Computed properties of LaAuO2 (Pnnm)

LaAuO2 was built from LaAuS2 (Pnnm) by replacing S by O.

Method
VASP relaxed the cell in HSE06, with PBE PAW potentials (O, La, Au), a 520 eV cutoff, Gaussian smearing of 0.02 eV, 25% exact exchange screened at 0.2 1/Å, and energies, forces and stresses corrected to twice the k-points along each axis by r2SCAN's change. A copy was also relaxed with r2SCAN (VASP) and the machine-learned potential MACE-MPA-0.

Computing times, on virtual CPUs of a shared Intel Xeon server
Method | k-points | One run
HSE06 (VASP) | 3×3×4 | 9.9 min on 8 CPUs
r2SCAN (VASP) | 5×4×7 | 6.9 min on 2 CPUs
DD-RSH-CAM (VASP) | 3×2×4 | 3.4 min on 8 CPUs
MACE-MPA-0 | n/a | under 1 s on 1 CPU
One run is the wall time to compute the 8-atom cell from scratch, at fixed geometry with those k-points, plus any analysis of its bands, orbitals and charges, which differs between methods. One run of DD-RSH-CAM (VASP) leaves out the run for its permittivity. Semilocal runs correct the energies, forces and stresses of HSE06 (VASP) for a coarse k-mesh, and a single run's time leaves them out.

A machine-learned potential finds that this structure, once disturbed, distorts and gains at least 18 meV per atom. The HSE06 k-mesh is coarse, which can put its gap about 0.05 eV off.

Structure
data_LaAuO2
_symmetry_space_group_name_H-M 'Pnnm'
_symmetry_Int_Tables_number 58
_cell_length_a 5.573
_cell_length_b 6.45
_cell_length_c 3.809
_cell_angle_alpha 90
_cell_angle_beta 90
_cell_angle_gamma 90
loop_
_atom_site_label
_atom_site_fract_x
_atom_site_fract_y
_atom_site_fract_z
O1 0.301 0.3312 0
La1 0 0 0
Au1 0 0.5 0

La has 6 O at 2.46 to 2.72 Å.

Properties
Band gap (eV): HSE06 gives 3.38, r2SCAN gives 2.63
Formation energy (eV/atom): HSE06 gives −2.142, r2SCAN gives −2.296, MACE-MPA-0 gives −2.171
Volume per atom (Å³): HSE06 gives 17.12, r2SCAN gives 17.03, MACE-MPA-0 gives 17.44
Bulk modulus (GPa): MACE-MPA-0 gives 72
Harmonic-mean electron mass (m_e): r2SCAN gives 0.425

In HSE06 the gap is nearly direct. PBEsol in the program GPAW has no result, as it didn't converge within the allowed steps.

Stability
At 0 K, MACE-MPA-0 finds a vibration that is very soft or unstable.